Relaxed structures: Cu8P

One point defect at a time was put into Cu8P: P-on-Cu antisite (next to 10 Cu and 2 P); Cu vacancy (next to 11 Cu and 1 P). The perfect cell has 27 atoms. Its lattice was held, and the atoms relaxed.

A neutral P-on-Cu antisite (next to 10 Cu and 2 P) in Cu8P (I4/mmm), 27-atom cell, relaxed in r2SCAN:
{"group": "Fmm2", "cell": {"a": 10.737, "b": 10.839, "c": 10.737}, "sites": [["Cu", "4a", 0, 0, 0.6696], ["Cu", "8c", 0, 0.1623, 0.1666], ["Cu", "8c", 0, 0.1692, 0.8366], ["Cu", "8d", 0.1524, 0, 0.4953], ["Cu", "8d", 0.1648, 0, 0.8357], ["Cu", "8d", 0.1752, 0, 0.1622], ["Cu", "16e", 0.1657, 0.1673, 0.6678], ["Cu", "16e", 0.1664, 0.1653, 0.3333], ["Cu", "16e", 0.1687, 0.1658, 0.9993], ["P", "4a", 0, 0, 0.3076], ["P", "4a", 0, 0, 0.9909], ["P", "8c", 0, 0.1796, 0.5187]]}

A neutral P-on-Cu antisite (next to 10 Cu and 2 P) in Cu8P (I4/mmm), 27-atom cell, relaxed in PBEsol:
{"group": "Fmm2", "cell": {"a": 10.693, "b": 10.776, "c": 10.693}, "sites": [["Cu", "4a", 0, 0, 0.6694], ["Cu", "8c", 0, 0.1629, 0.1663], ["Cu", "8c", 0, 0.1689, 0.8366], ["Cu", "8d", 0.1528, 0, 0.4954], ["Cu", "8d", 0.1649, 0, 0.8357], ["Cu", "8d", 0.174, 0, 0.1627], ["Cu", "16e", 0.1657, 0.1671, 0.6676], ["Cu", "16e", 0.1657, 0.1654, 0.3336], ["Cu", "16e", 0.1685, 0.1657, 0.9995], ["P", "4a", 0, 0, 0.31], ["P", "4a", 0, 0, 0.9929], ["P", "8c", 0, 0.1786, 0.5158]]}

A neutral Cu vacancy (next to 11 Cu and 1 P) in Cu8P (I4/mmm), 27-atom cell, relaxed in r2SCAN:
{"group": "Imm2", "cell": {"a": 7.592, "b": 10.839, "c": 7.592}, "sites": [["Cu", "2a", 0, 0, 0.325], ["Cu", "4c", 0.1668, 0.5, 0.8348], ["Cu", "4c", 0.1668, 0.5, 0.1656], ["Cu", "4c", 0.1672, 0.5, 0.5023], ["Cu", "4d", 0, 0.331, 0.67], ["Cu", "4d", 0, 0.3337, 0.336], ["Cu", "8e", 0.1635, 0.1609, 0.8327], ["Cu", "8e", 0.1647, 0.1642, 0.5001], ["Cu", "8e", 0.1669, 0.1699, 0.1663], ["P", "2a", 0, 0, 0.9948], ["P", "4d", 0, 0.3337, 0.9997]]}

A neutral Cu vacancy (next to 11 Cu and 1 P) in Cu8P (I4/mmm), 27-atom cell, relaxed in PBEsol:
{"group": "Imm2", "cell": {"a": 7.561, "b": 10.776, "c": 7.561}, "sites": [["Cu", "2a", 0, 0, 0.3261], ["Cu", "4c", 0.1665, 0.5, 0.8349], ["Cu", "4c", 0.1668, 0.5, 0.1653], ["Cu", "4c", 0.1673, 0.5, 0.5021], ["Cu", "4d", 0, 0.331, 0.6701], ["Cu", "4d", 0, 0.3337, 0.3352], ["Cu", "8e", 0.1633, 0.161, 0.8328], ["Cu", "8e", 0.1651, 0.1643, 0.5003], ["Cu", "8e", 0.1666, 0.1696, 0.1661], ["P", "2a", 0, 0, 0.9956], ["P", "4d", 0, 0.3335, 0.9995]]}
